Relaxed structures: Tl2MnGeCl6

Films of Tl2MnGeCl6 were cut with (10-10) or (11-20) faces. Each has the bulk's composition, and bare surfaces. Indices refer to the conventional cell of the ordered crystal (R-3). The in-plane lattice was held at the bulk's, and all atoms relaxed.

The (10-10) surface of Tl2MnGeCl6 (R-3), 8.3 Å film, spin-polarized, not the ground state, relaxed in PBEsol:
40
Lattice="7.1722 0 0 0 17.1061 0 0 0 20.6558" pbc="T T F"
Cl 1.93 15.271 5.827
Cl 4.64 6.344 6.088
Ge 3.783 14.223 6.647
Tl 3.498 9.095 6.828
Cl 0.37 9.513 6.875
Tl 2.494 0.93 7.283
Cl 1.553 3.936 7.252
Cl 2.671 12.222 7.539
Mn 3.376 5.252 7.657
Cl 6.575 1.003 7.862
Mn 0.591 11.224 8.397
Cl 6.351 13.011 8.443
Tl 6.695 6.974 8.463
Cl 3.719 15.39 8.663
Cl 2.603 7.064 8.934
Cl 4.92 4.159 9.067
Ge 7.045 2.657 9.497
Cl 5.066 9.796 9.45
Tl 6.656 15.833 10.121
Cl 2.007 1.027 10.296
Cl 1.579 10.377 10.36
Tl 4.102 12.677 10.534
Cl 5.693 1.608 11.205
Ge 3.714 8.747 11.159
Cl 5.838 7.245 11.589
Cl 0.984 4.34 11.722
Cl 7.04 13.121 11.993
Tl 4.063 4.43 12.193
Cl 4.407 15.499 12.213
Mn 2.996 0.18 12.259
Cl 4.183 10.401 12.794
Mn 0.21 6.152 12.998
Cl 0.915 16.288 13.117
Cl 2.033 7.468 13.404
Tl 1.093 10.474 13.373
Cl 3.216 1.891 13.781
Tl 0.088 2.309 13.828
Ge 6.975 14.287 14.008
Cl 6.119 5.06 14.568
Cl 1.656 13.24 14.829
